Relaxed structures: AlB3N3P

In AlB3N3P, every P atom was replaced by As or Sb. Each began in the structure of AlB3N3P, and the atoms and the lattice relaxed within its symmetry.

AlB3N3P (Pmm2), unstable to distortion according to a learned potential, relaxed in PBE+D3(BJ) (VASP):
{"group": "Pmm2", "cell": {"a": 2.614, "b": 6.494, "c": 6.404}, "sites": [["Al", "1c", 0.5, 0, 0.6198], ["B", "1a", 0, 0, 0.0153], ["B", "1b", 0, 0.5, 0.1972], ["B", "1d", 0.5, 0.5, 0.7059], ["N", "1b", 0, 0.5, 0.703], ["N", "1c", 0.5, 0, 0.9163], ["N", "1d", 0.5, 0.5, 0.1918], ["P", "1a", 0, 0, 0.3174]]}

AlB3N3P (Pmm2), unstable to distortion according to a learned potential, relaxed in revPBE+D3(BJ) (CP2K):
{"group": "Pmm2", "cell": {"a": 2.619, "b": 6.114, "c": 6.303}, "sites": [["Al", "1c", 0.5, 0, 0.6297], ["B", "1a", 0, 0, 0.0284], ["B", "1b", 0, 0.5, 0.1873], ["B", "1d", 0.5, 0.5, 0.6914], ["N", "1b", 0, 0.5, 0.6902], ["N", "1c", 0.5, 0, 0.9273], ["N", "1d", 0.5, 0.5, 0.18], ["P", "1a", 0, 0, 0.3324]]}

AlB3N3As (Pmm2), unstable to distortion according to a learned potential, relaxed in PBE+D3(BJ) (VASP):
{"group": "Pmm2", "cell": {"a": 2.593, "b": 6.831, "c": 7.92}, "sites": [["Al", "1c", 0.5, 0, 0.7623], ["As", "1a", 0, 0, 0.3504], ["B", "1a", 0, 0, 0.0845], ["B", "1b", 0, 0.5, 0.1427], ["B", "1d", 0.5, 0.5, 0.5899], ["N", "1b", 0, 0.5, 0.5965], ["N", "1c", 0.5, 0, 0.0001], ["N", "1d", 0.5, 0.5, 0.1403]]}

AlB3N3As (Pmm2), unstable to distortion according to a learned potential, relaxed in revPBE+D3(BJ) (CP2K):
{"group": "Pmm2", "cell": {"a": 2.593, "b": 6.539, "c": 7.878}, "sites": [["Al", "1c", 0.5, 0, 0.7655], ["As", "1a", 0, 0, 0.3554], ["B", "1a", 0, 0, 0.0894], ["B", "1b", 0, 0.5, 0.1475], ["B", "1d", 0.5, 0.5, 0.5753], ["N", "1b", 0, 0.5, 0.5843], ["N", "1c", 0.5, 0, 0.0042], ["N", "1d", 0.5, 0.5, 0.145]]}

AlB3N3Sb (Pmm2), unstable to distortion according to a learned potential, relaxed in revPBE+D3(BJ) (CP2K):
{"group": "Pmm2", "cell": {"a": 2.631, "b": 6.273, "c": 8.101}, "sites": [["Al", "1c", 0.5, 0, 0.7332], ["B", "1a", 0, 0, 0.0455], ["B", "1b", 0, 0.5, 0.1075], ["B", "1d", 0.5, 0.5, 0.6863], ["N", "1b", 0, 0.5, 0.6884], ["N", "1c", 0.5, 0, 0.9671], ["N", "1d", 0.5, 0.5, 0.1052], ["Sb", "1a", 0, 0, 0.3334]]}
